Relaxed structures: In2PAs

One point defect at a time was put into In2PAs: P vacancy; In vacancy (next to 3 As and 1 P); As-on-In antisite (next to 1 As and 3 P). The perfect cell has 32 atoms. Its lattice was held, and the atoms relaxed.

A neutral P vacancy in In2PAs (Pca21), 32-atom cell, relaxed in r2SCAN:
31
Lattice="-7.3471 0 -7.3388 7.3471 0 -7.3388 0 -7.3551 -7.3388" pbc="T T T"
As 0.965 -6.604 -19.351
P -0.888 -4.393 -17.293
In -2.405 -6.557 -17.118
In 1.454 -3.813 -16.071
As -4.741 -6.561 -15.705
As 2.655 -6.346 -15.717
P -2.487 -4.468 -13.718
P 1.042 -2.942 -13.603
In -1.118 -6.674 -13.55
P 4.746 -4.489 -13.539
In 6.023 -6.717 -13.408
In -4.812 -4.671 -12.801
In 2.578 -4.344 -12.148
In -1.126 -3.01 -12.136
As 0.999 -6.529 -11.918
As -2.779 -0.918 -11.861
In -2.478 -6.637 -9.858
P -1.216 -4.373 -9.92
P 2.631 -2.918 -9.938
In 1.257 -0.691 -9.768
In 1.007 -4.322 -8.581
In 4.844 -3.009 -8.554
In -2.815 -3.029 -8.397
As -1.024 -0.905 -8.347
As 6.28 -0.791 -8.278
P 1.047 -2.854 -6.338
In -4.878 -0.807 -6.178
In 2.474 -0.624 -6.192
In -1.073 -3.031 -4.802
As -2.631 -0.826 -4.699
In 1.178 -0.933 -2.481

A neutral P vacancy in In2PAs (Pca21), 32-atom cell, relaxed in PBEsol:
31
Lattice="-7.2947 0 -7.2815 7.2947 0 -7.2815 0 -7.3013 -7.2815" pbc="T T T"
As 0.919 -6.508 -19.154
P -0.855 -4.376 -17.19
In -2.359 -6.507 -16.963
In 1.434 -3.829 -15.946
As -4.693 -6.497 -15.577
As 2.695 -6.28 -15.567
P -2.485 -4.445 -13.634
P 4.688 -4.475 -13.478
P 1.015 -2.908 -13.517
In -1.128 -6.635 -13.437
In 5.947 -6.694 -13.284
In -4.804 -4.597 -12.709
In 2.563 -4.306 -12.066
In -1.125 -2.989 -12.053
As 0.948 -6.439 -11.771
As -2.812 -0.942 -11.716
P 2.642 -2.884 -9.883
In -2.394 -6.613 -9.765
P -1.214 -4.331 -9.85
In 1.282 -0.68 -9.675
In 1.002 -4.286 -8.539
In 4.829 -2.983 -8.5
In -2.852 -2.982 -8.361
As -0.988 -0.944 -8.26
As 6.323 -0.823 -8.186
P 1.003 -2.788 -6.338
In -4.878 -0.771 -6.117
In 2.426 -0.586 -6.123
In -1.076 -3.014 -4.798
As -2.643 -0.845 -4.642
In 1.263 -0.99 -2.499

A neutral In vacancy (next to 3 As and 1 P) in In2PAs (Pca21), 32-atom cell, relaxed in r2SCAN:
31
Lattice="-7.3471 0 -7.3388 7.3471 0 -7.3388 0 -7.3551 -7.3388" pbc="T T T"
As 1.033 -6.494 -19.226
In -2.39 -6.661 -17.291
P -1.058 -4.435 -17.279
As -4.701 -6.515 -15.828
In 1.074 -4.385 -15.756
As 2.433 -6.557 -14.912
P 0.982 -2.801 -13.653
In -1.249 -6.63 -13.566
P 4.655 -4.477 -13.643
P -2.616 -4.416 -13.631
In 6.08 -6.675 -13.449
As 1.268 -6.617 -12.623
In -4.822 -4.258 -12.259
In 2.486 -4.222 -12.165
In -1.169 -2.87 -12.165
As -2.874 -0.828 -12.064
In -2.087 -6.699 -10.064
P -0.962 -4.425 -10.041
P -4.716 -3.056 -9.953
P 2.593 -2.881 -9.902
In 1.283 -0.643 -9.569
In -2.56 -3.118 -8.514
In 4.769 -3.001 -8.49
In 1.081 -4.318 -8.391
As 6.45 -0.861 -8.353
As -1.077 -0.89 -8.336
P 0.996 -2.808 -6.321
In -4.972 -0.618 -6.229
In -1.07 -3.13 -4.862
As -2.695 -0.908 -4.735
In 1.408 -0.783 -2.808

A neutral In vacancy (next to 3 As and 1 P) in In2PAs (Pca21), 32-atom cell, relaxed in PBEsol:
31
Lattice="-7.2947 0 -7.2815 7.2947 0 -7.2815 0 -7.3013 -7.2815" pbc="T T T"
As 1.008 -6.417 -19.117
P -1.016 -4.439 -17.195
In -2.379 -6.641 -17.131
In 1.101 -4.284 -15.712
As -4.641 -6.415 -15.633
As 2.54 -6.456 -15.111
P -2.606 -4.442 -13.551
P 4.637 -4.429 -13.554
P 0.956 -2.801 -13.56
In -1.122 -6.58 -13.332
In 6.032 -6.631 -13.344
As 1.467 -6.76 -12.546
In -4.795 -4.17 -12.18
In 2.469 -4.279 -12.106
In -1.189 -2.891 -12.047
As -2.923 -0.838 -11.97
P -0.988 -4.514 -9.97
P -4.64 -2.9 -9.925
P 2.586 -2.896 -9.881
In -2.508 -6.619 -9.632
In 1.255 -0.675 -9.603
In -2.502 -3.076 -8.478
In 4.748 -3.027 -8.446
In 1.025 -4.253 -8.322
As 6.406 -0.89 -8.269
As -1.019 -0.88 -8.207
P 0.995 -2.658 -6.294
In -4.869 -0.659 -6.15
In -1.062 -3.057 -4.827
As -2.667 -0.859 -4.579
In 1.29 -0.688 -2.71

A neutral As-on-In antisite (next to 1 As and 3 P) in In2PAs (Pca21), 32-atom cell, relaxed in r2SCAN:
32
Lattice="-7.3471 0 -7.3388 7.3471 0 -7.3388 0 -7.3551 -7.3388" pbc="T T T"
As 0.983 -6.514 -19.362
P -1.005 -4.393 -17.386
In -2.431 -6.578 -17.226
As 2.74 -6.468 -15.753
As -4.671 -6.503 -15.725
As 0.985 -4.453 -15.724
P 1.109 -2.833 -13.674
In -1.183 -6.606 -13.564
P 4.72 -4.467 -13.635
P -2.618 -4.424 -13.619
In 6.089 -6.672 -13.495
In 2.562 -4.304 -12.187
In -1.048 -3.008 -12.201
In -4.818 -4.335 -12.148
As 1.032 -6.529 -12.026
As -2.718 -0.898 -11.971
P -1.041 -4.414 -9.981
P 2.643 -2.894 -9.979
In -2.386 -6.638 -9.904
In 1.232 -0.704 -9.854
P -4.947 -3.122 -9.756
In 1.121 -4.307 -8.52
In -2.609 -3.078 -8.494
In 4.801 -3.045 -8.521
As -1.032 -0.842 -8.384
As 6.329 -0.844 -8.333
P 1.074 -2.894 -6.311
In -4.853 -0.656 -6.18
In 2.476 -0.694 -6.247
In -1.112 -3 -4.899
As -2.627 -0.811 -4.722
In 1.202 -0.755 -2.478

A neutral As-on-In antisite (next to 1 As and 3 P) in In2PAs (Pca21), 32-atom cell, relaxed in PBEsol:
32
Lattice="-7.2947 0 -7.2815 7.2947 0 -7.2815 0 -7.3013 -7.2815" pbc="T T T"
As 0.936 -6.429 -19.179
P -0.958 -4.375 -17.27
In -2.382 -6.535 -17.083
As -4.603 -6.417 -15.58
As 2.759 -6.368 -15.605
As 0.956 -4.432 -15.591
P 4.664 -4.457 -13.552
P 1.078 -2.794 -13.616
In -1.197 -6.57 -13.451
P -2.62 -4.405 -13.531
In 6.009 -6.65 -13.369
In -4.788 -4.28 -12.06
In 2.533 -4.259 -12.113
In -1.036 -2.992 -12.125
As 0.996 -6.455 -11.906
As -2.747 -0.941 -11.831
P -1.011 -4.395 -9.93
P 2.646 -2.852 -9.931
In -2.33 -6.608 -9.814
In 1.254 -0.68 -9.762
P -4.914 -3.103 -9.685
In 1.12 -4.26 -8.472
In -2.594 -3.069 -8.453
In 4.771 -3.037 -8.471
As -0.996 -0.871 -8.296
As 6.323 -0.877 -8.234
P 1.051 -2.851 -6.29
In 2.44 -0.668 -6.2
In -4.846 -0.626 -6.12
In -1.107 -2.988 -4.883
As -2.639 -0.836 -4.661
In 1.233 -0.743 -2.45
